Monoclinic Sr2PbSnO6 from first principles

Sr2PbSnO6 was built from Ba2PbSnO6 (C2/m; itself made from BaSnO3 by substitution) by replacing Ba by Sr.

VASP relaxed the cell in PBE, with PBE PAW potentials (O, Sr_sv, Sn_d, Pb_d), a 520 eV cutoff, Gaussian smearing of 0.02 eV. That geometry also served for the hybrid HSE06@PBE (GPAW) and r2SCAN (VASP). A copy was also relaxed with the machine-learned potential MACE-MPA-0.

Computing times, on virtual CPUs of a shared server
Method | k-points | One run
PBE (VASP) | 5×5×5 | not given
r2SCAN (VASP) | 5×5×5 | not given
HSE06@PBE (GPAW) | 3×3×3 | 4.6 min on 4 CPUs
MACE-MPA-0 | n/a | 5.9 s on 1 CPU
One run is the wall time to compute the 10-atom cell from scratch, at fixed geometry with those k-points, plus any analysis of its bands, orbitals and charges, which differs between methods.

Spin-orbit coupling is left out of the properties listed below, though the crystal holds Pb.

The crystal is monoclinic, C2/m (No. 12), with a = 10.205 Å, b = 5.901 Å, c = 5.951 Å, β = 125.2°. Its sites are O 8j (0.4447, 0.255, 0.187), 4i (0.2427, 0, 0.338); Sn 2a (0, 0, 0); Sr 4i (0.7487, 0, 0.234); Pb 2d (0, 1/2, 1/2). Sr has 5 O at 2.50 to 2.61 Å; Sn has 6 O at 2.09 to 2.11 Å; Pb has 6 O at 2.20 to 2.21 Å.

Property | Method and value
Band gap (eV) | PBE gives 0.85, HSE06@PBE gives 1.81, r2SCAN gives 1.16
Formation energy (eV/atom) | PBE gives −1.963, MACE-MPA-0 gives −2.123
Volume per atom (Å³) | PBE gives 14.64, MACE-MPA-0 gives 14.59
Bulk modulus (GPa) | MACE-MPA-0 gives 127
Harmonic-mean electron mass (m_e) | PBE gives 0.434

In PBE the gap is indirect; the valence edge is mainly O p.

At 0 K, MACE-MPA-0 finds it unstable, with imaginary vibration in a supercell of 80 atoms (down to 79i cm⁻¹).